Trigonal Cd2Hg2STe3 from first principles

The starting structure is that of CdTe (F-43m), with 1/2 of the Cd replaced by Hg and 1/4 of the Te replaced by S in one ordered arrangement.

Method
r2SCAN: meta-GGA DFT (VASP), gave the structure
PBEsol: plane-wave DFT (VASP), relaxed for itself
SevenNet-l3i5: machine-learned potential, relaxed for itself

Computing times, on virtual CPUs of a shared Intel Xeon server
Method | k-points | One run
r2SCAN (VASP) | 9×9×9 | 4.2 min on 16 CPUs
PBEsol (VASP) | 9×9×9 | 2.4 min on 4 CPUs
mBEEF (VASP) | 9×9×9 | 6.6 min on 8 CPUs
HSE06 (VASP) | 5×5×5 | 36 min on 16 CPUs
SevenNet-l3i5 | n/a | under 1 s on 1 CPU
One run is the wall time to compute the 8-atom cell from scratch, at fixed geometry with those k-points, plus any analysis of its bands, orbitals and charges, which differs between methods.

The formation energy's elemental references include the S8 molecule.

Structure
Trigonal, R3m (No. 160, hexagonal axes), with a = 4.542 Å, c = 44.305 Å
S 3a (0, 0, 0.0629)
Cd 3a (0, 0, 0.0056), 3a (0, 0, 0.4982)
Te 3a (0, 0, 0.8087), 3a (0, 0, 0.5620), 3a (0, 0, 0.3159)
Hg 3a (0, 0, 0.7445), 3a (0, 0, 0.2523)

Stability
At 0 K, SevenNet-l3i5 finds no imaginary vibration in a supercell of 32 atoms.

Properties
Property | r2SCAN | PBEsol | SevenNet-l3i5
Formation energy (eV/atom) | −0.361 | −0.252 | −0.301
Volume per atom (Å³) | 32.98 | 32.04 | 34.12
Bulk modulus (GPa) | n/a | n/a | 35

It has no band gap in r2SCAN.